Trigonal Y2LuCd3 from first principles

Y2LuCd3 was derived from YCd (Pm-3m) by replacing 33.3% of the Y by Lu in an ordered pattern.

How was it computed?
r2SCAN: meta-GGA DFT (VASP), gave the structure
PBEsol: plane-wave DFT (VASP), relaxed for itself
PET-OMat-S: machine-learned potential, relaxed for itself
WC: plane-wave DFT with the Wu-Cohen GGA (GPAW), at the r2SCAN geometry

Computing times, on virtual CPUs of a shared Intel Xeon server
Method | k-points | One run
r2SCAN (VASP) | 8×8×6 | not given
r2SCAN (GPAW) | 8×8×6 | 3.2 min on 8 CPUs
PBEsol (VASP) | 8×8×6 | not given
WC (GPAW) | 8×8×6 | 3.5 min on 2 CPUs
r2SCAN+rVV10 (VASP) | 8×8×6 | not given
PET-OMat-S | n/a | under 1 s on 1 CPU
One run is the wall time to compute the 6-atom cell from scratch, at fixed geometry with those k-points, plus any analysis of its bands, orbitals and charges, which differs between methods.

The density of states is a broadened average over interpolated bands, and can be 20% or more from the value at the Fermi level itself.

Where are the atoms?
The crystal is trigonal (P-3m1). Its primitive cell in POSCAR format:
Y2LuCd3
1.0
3.7088 0 3.7088
0 3.7088 3.7088
-3.7084 -3.7084 3.7084
Lu Y Cd
1 2 3
Direct
0.3333 0.3333 0.8333
0.6667 0.6667 0.158
0 0 0.5086
0 0 0.0028
0.3333 0.3333 0.3333
0.6667 0.6667 0.6639

What does the calculation predict?
Property | r2SCAN | PBEsol | PET-OMat-S | WC
Formation energy (eV/atom) | −0.397 | −0.354 | −0.346 | n/a
Volume per atom (Å³) | 25.51 | 24.61 | 25.85 | n/a
Bulk modulus (GPa) | n/a | n/a | 56 | n/a
Density of states within 0.4 eV of E_F (states/eV per atom) | 0.73 | 0.89 | n/a | 0.87

It has no band gap in r2SCAN.

What is known of its stability?
At 0 K, PET-OMat-S finds no imaginary vibration in a supercell of 48 atoms.